Relaxed structures: YNiAl3

Films of YNiAl3 with (001) faces were cut to different thicknesses. Each has the bulk's composition, and bare surfaces. The in-plane lattice was held at the bulk's, and all atoms relaxed.

YNiAl3 (Pnma), relaxed in r2SCAN:
{"group": "Pnma", "cell": {"a": 8.119, "b": 4.029, "c": 10.609}, "sites": [["Al", "4c", 0.054, 0.25, 0.4169], ["Al", "4c", 0.1149, 0.75, 0.2161], ["Al", "4c", 0.1436, 0.75, 0.7769], ["Ni", "4c", 0.1068, 0.25, 0.6429], ["Y", "4c", 0.1865, 0.25, 0.9909]]}

YNiAl3 (Pnma), relaxed in PBEsol:
{"group": "Pnma", "cell": {"a": 8.081, "b": 4.017, "c": 10.551}, "sites": [["Al", "4c", 0.0551, 0.25, 0.4171], ["Al", "4c", 0.115, 0.75, 0.2134], ["Al", "4c", 0.1434, 0.75, 0.7781], ["Ni", "4c", 0.1055, 0.25, 0.6434], ["Y", "4c", 0.1864, 0.25, 0.9907]]}

The (001) surface of YNiAl3 (Pnma), 5.3 Å film, relaxed in r2SCAN:
10
Lattice="8.1186 0 0 0 4.0289 0 0 0 18.0795" pbc="T T F"
Y 5.688 1.007 6.748
Al 7.729 3.022 7.201
Ni 0.694 1.007 8.038
Al 3.057 1.007 8.495
Al 5.282 3.022 8.865
Al 1.222 3.022 9.214
Al 7.116 1.007 9.585
Ni 4.753 1.007 10.041
Al 3.67 3.022 10.878
Y 1.629 1.007 11.331

The (001) surface of YNiAl3 (Pnma), 5.3 Å film, relaxed in PBEsol:
10
Lattice="8.081 0 0 0 4.0164 0 0 0 18.0795" pbc="T T F"
Y 5.675 1.004 6.765
Al 7.707 3.012 7.189
Ni 0.674 1.004 8.048
Al 3.037 1.004 8.457
Al 5.254 3.012 8.847
Al 1.214 3.012 9.232
Al 7.077 1.004 9.623
Ni 4.714 1.004 10.031
Al 3.666 3.012 10.891
Y 1.634 1.004 11.315

The (001) surface of YNiAl3 (Pnma), 10.6 Å film, relaxed in r2SCAN:
20
Lattice="8.1186 0 0 0 4.0289 0 0 0 23.3554" pbc="T T F"
Y 5.63 1.007 6.735
Al 7.744 3.022 7.147
Ni 0.779 1.007 7.936
Al 3.06 1.007 8.616
Al 5.3 3.022 8.829
Al 1.108 3.022 9.288
Al 7.187 1.007 9.469
Ni 4.872 1.007 10.128
Al 3.612 3.022 10.812
Y 1.511 1.007 11.549
Y 6.607 3.022 11.807
Al 4.506 1.007 12.544
Ni 3.247 3.022 13.227
Al 0.932 3.022 13.886
Al 7.011 1.007 14.068
Al 2.818 1.007 14.526
Al 5.058 3.022 14.739
Ni 7.34 3.022 15.42
Al 0.375 1.007 16.208
Y 2.489 3.022 16.62

The (001) surface of YNiAl3 (Pnma), 10.6 Å film, relaxed in PBEsol:
20
Lattice="8.081 0 0 0 4.0164 0 0 0 23.3554" pbc="T T F"
Y 5.617 1.004 6.766
Al 7.72 3.012 7.145
Ni 0.76 1.004 7.954
Al 3.045 1.004 8.601
Al 5.28 3.012 8.836
Al 1.1 3.012 9.314
Al 7.152 1.004 9.512
Ni 4.839 1.004 10.13
Al 3.583 3.012 10.817
Y 1.506 1.004 11.548
Y 6.575 3.012 11.808
Al 4.498 1.004 12.538
Ni 3.242 3.012 13.225
Al 0.929 3.012 13.843
Al 6.981 1.004 14.041
Al 2.801 1.004 14.52
Al 5.036 3.012 14.754
Ni 7.321 3.012 15.402
Al 0.361 1.004 16.21
Y 2.464 3.012 16.589

The (001) surface of YNiAl3 (Pnma), 15.8 Å film, relaxed in r2SCAN:
30
Lattice="8.1186 0 0 0 4.0289 0 0 0 28.6313" pbc="T T F"
Y 5.628 1.007 6.714
Al 7.74 3.022 7.137
Ni 0.777 1.007 7.913
Al 3.051 1.007 8.605
Al 5.323 3.022 8.819
Al 1.105 3.022 9.282
Al 7.195 1.007 9.457
Ni 4.87 1.007 10.097
Al 3.607 3.022 10.773
Y 1.524 1.007 11.565
Y 6.625 3.022 11.795
Al 4.497 1.007 12.512
Ni 3.199 3.022 13.174
Al 6.963 1.007 14.044
Al 0.94 3.022 13.955
Al 2.903 1.007 14.588
Al 4.999 3.022 14.676
Ni 7.258 3.022 15.457
Al 0.438 1.007 16.12
Y 2.566 3.022 16.836
Y 5.583 1.007 17.066
Al 7.666 3.022 17.858
Ni 0.811 1.007 18.534
Al 3.136 1.007 19.174
Al 5.164 3.022 19.349
Al 1.263 3.022 19.813
Al 7.11 1.007 20.026
Ni 4.836 1.007 20.718
Al 3.681 3.022 21.495
Y 1.569 1.007 21.917

The (001) surface of YNiAl3 (Pnma), 15.8 Å film, relaxed in PBEsol:
30
Lattice="8.081 0 0 0 4.0164 0 0 0 28.6313" pbc="T T F"
Y 5.616 1.004 6.759
Al 7.719 3.012 7.146
Ni 0.757 1.004 7.945
Al 3.034 1.004 8.601
Al 5.302 3.012 8.838
Al 1.093 3.012 9.324
Al 7.16 1.004 9.515
Ni 4.837 1.004 10.111
Al 3.578 3.012 10.791
Y 1.514 1.004 11.58
Y 6.594 3.012 11.814
Al 4.486 1.004 12.517
Ni 3.194 3.012 13.184
Al 0.935 3.012 13.93
Al 6.93 1.004 14.035
Al 2.889 1.004 14.597
Al 4.975 3.012 14.702
Ni 7.234 3.012 15.448
Al 0.445 1.004 16.114
Y 2.553 3.012 16.817
Y 5.555 1.004 17.051
Al 7.619 3.012 17.84
Ni 0.797 1.004 18.52
Al 3.12 1.004 19.116
Al 5.134 3.012 19.307
Al 1.262 3.012 19.793
Al 7.075 1.004 20.03
Ni 4.798 1.004 20.686
Al 3.679 3.012 21.486
Y 1.576 1.004 21.872

The (001) surface of YNiAl3 (Pnma), 21.1 Å film, relaxed in r2SCAN:
40
Lattice="8.1186 0 0 0 4.0289 0 0 0 33.9072" pbc="T T F"
Y 5.62 1.007 6.705
Al 7.735 3.022 7.129
Ni 0.769 1.007 7.901
Al 3.044 1.007 8.589
Al 5.307 3.022 8.802
Al 1.096 3.022 9.274
Al 7.188 1.007 9.446
Ni 4.863 1.007 10.087
Al 3.598 3.022 10.759
Y 1.514 1.007 11.55
Y 6.618 3.022 11.768
Al 4.49 1.007 12.501
Ni 3.194 3.022 13.161
Al 0.94 3.022 13.945
Al 6.944 1.007 14.028
Al 2.907 1.007 14.585
Al 4.99 3.022 14.663
Ni 7.253 3.022 15.436
Al 0.441 1.007 16.075
Y 2.546 3.022 16.854
Y 5.572 1.007 17.054
Al 7.678 3.022 17.833
Ni 0.866 1.007 18.471
Al 3.129 1.007 19.244
Al 5.212 3.022 19.322
Al 1.175 3.022 19.88
Al 7.179 1.007 19.962
Ni 4.924 1.007 20.747
Al 3.629 3.022 21.406
Y 1.501 1.007 22.139
Y 6.604 3.022 22.358
Al 4.521 1.007 23.148
Ni 3.256 3.022 23.82
Al 0.93 3.022 24.461
Al 7.023 1.007 24.633
Al 2.811 1.007 25.105
Al 5.075 3.022 25.318
Ni 7.35 3.022 26.006
Al 0.384 1.007 26.778
Y 2.498 3.022 27.202

The (001) surface of YNiAl3 (Pnma), 21.1 Å film, relaxed in PBEsol:
40
Lattice="8.081 0 0 0 4.0164 0 0 0 33.9072" pbc="T T F"
Y 5.61 1.004 6.766
Al 7.714 3.012 7.155
Ni 0.751 1.004 7.949
Al 3.029 1.004 8.603
Al 5.291 3.012 8.838
Al 1.086 3.012 9.331
Al 7.156 1.004 9.52
Ni 4.832 1.004 10.117
Al 3.571 3.012 10.792
Y 1.508 1.004 11.582
Y 6.587 3.012 11.803
Al 4.479 1.004 12.522
Ni 3.19 3.012 13.186
Al 0.936 3.012 13.935
Al 6.911 1.004 14.033
Al 2.896 1.004 14.611
Al 4.967 3.012 14.705
Ni 7.228 3.012 15.439
Al 0.448 1.004 16.082
Y 2.536 3.012 16.852
Y 5.545 1.004 17.056
Al 7.633 3.012 17.825
Ni 0.853 1.004 18.468
Al 3.114 1.004 19.203
Al 5.185 3.012 19.296
Al 1.17 3.012 19.875
Al 7.145 1.004 19.972
Ni 4.891 1.004 20.722
Al 3.601 3.012 21.385
Y 1.494 1.004 22.104
Y 6.573 3.012 22.325
Al 4.51 1.004 23.115
Ni 3.249 3.012 23.79
Al 0.925 3.012 24.387
Al 6.994 1.004 24.576
Al 2.79 1.004 25.069
Al 5.052 3.012 25.305
Ni 7.33 3.012 25.958
Al 0.367 1.004 26.753
Y 2.471 3.012 27.141
